Triclinic Cu3VI6O18 from first principles

The starting structure is that of Ag3MnI6O18 (P-1), with Mn replaced by V, and Ag replaced by Cu.

Method
VASP relaxed the atoms and the lattice in PBE+U, with PBE PAW potentials (O, V_pv, Cu, I), a 520 eV cutoff, Gaussian smearing of 0.05 eV, U = 3.25 eV on V d and 4×4×3 k-points along the computed cell's own vectors. r2SCAN was run once at that geometry, with no U, from the same starting spins. The spins are collinear and spin–orbit coupling is left out, so no moment has an orbital part. An atom's moment is the part within a sphere round it, so the atoms' moments needn't add up to the cell's. In a test, such moments on V to Ni lay typically 0.2 to 0.4 μB from measured ordered moments.

Computing times, on virtual CPUs of a shared Intel Xeon server
Method | k-points | Work | Runs | Total CPU time
PBE+U (VASP) | 4×4×3 | 1 cell of 28 atoms, relaxed | 10 | 18 h
r2SCAN (VASP) | 4×4×3 | 1 cell of 28 atoms, fixed geometry | 1 | 4.9 h
A total includes any relaxation, mostly from another method's geometry, and further runs for band edges, spin states, other properties or references, whose cells and meshes can differ.

The PBE+U formation energy is against the pure elements, each relaxed by the same method but with no U on V. It includes the fitted corrections of Wang et al. (2021) that the Materials Project uses: −0.687 eV for each O and −1.700 eV for each V. In a test on known compounds, such values lay typically 0.05 eV per atom from measured enthalpies, and over 0.18 in one case of ten. It doesn't show whether the crystal is stable against other compounds.

Structure
The crystal is triclinic (P-1). Its 28-atom cell in fractional coordinates:
a, b, c = 6.955, 6.799, 9.9 Å; α, β, γ = 75.96°, 75.87°, 88.14°
O 0.937 0.8022 0.0025
O 0.063 0.1978 0.9975
O 0.8265 0.8646 0.2831
O 0.1735 0.1354 0.7169
O 0.5274 0.7798 0.154
O 0.4726 0.2202 0.846
O 0.156 0.5053 0.3478
O 0.844 0.4947 0.6522
O 0.2566 0.5392 0.0503
O 0.7434 0.4608 0.9497
O 0.2959 0.1519 0.2436
O 0.7041 0.8481 0.7564
O 0.5265 0.2904 0.4403
O 0.4735 0.7096 0.5597
O 0.8433 0.3773 0.2083
O 0.1567 0.6227 0.7917
O 0.879 0.1542 0.4798
O 0.121 0.8458 0.5202
V 0 0.5 0
Cu 0.0522 0.9777 0.3284
Cu 0.9478 0.0223 0.6716
Cu 0.5 0 0.5
I 0.7471 0.9405 0.1124
I 0.2529 0.0595 0.8876
I 0.3546 0.4235 0.2128
I 0.6454 0.5765 0.7872
I 0.7878 0.3999 0.3979
I 0.2122 0.6001 0.6021

Spin moments in μB, in the same order of atoms:
PBE+U: −0.01 −0.01 0.00 0.00 0.00 0.00 0.00 0.00 −0.02 −0.02 0.00 0.00 0.00 0.00 0.00 0.00 0.00 0.00 1.89 −0.01 −0.01 0.00 0.00 0.00 0.01 0.01 0.01 0.01
r2SCAN: −0.01 −0.01 0.00 0.00 0.00 0.00 0.01 0.01 −0.02 −0.02 0.00 0.00 0.00 0.00 0.00 0.00 0.00 0.00 1.88 −0.04 −0.04 0.00 0.01 0.01 0.02 0.02 0.01 0.01

Results
Net spin moment of the 28-atom cell: PBE+U gives 2.00 μB, r2SCAN gives 2.00 μB
Formation energy: PBE+U gives −0.900 eV/atom
Volume: PBE+U gives 15.72 Å³ per atom

In PBE+U the state given has parallel spins, and a gap at the computed k-points. Its spins started with sizes of 3 μB on V and 1 μB on Cu. The crystal was relaxed from a start with parallel spins. No other order was tried, so the true one is left open. The relaxation kept the symmetry of the atoms and their starting spins. Any distortions of under 0.02 Å were then averaged out.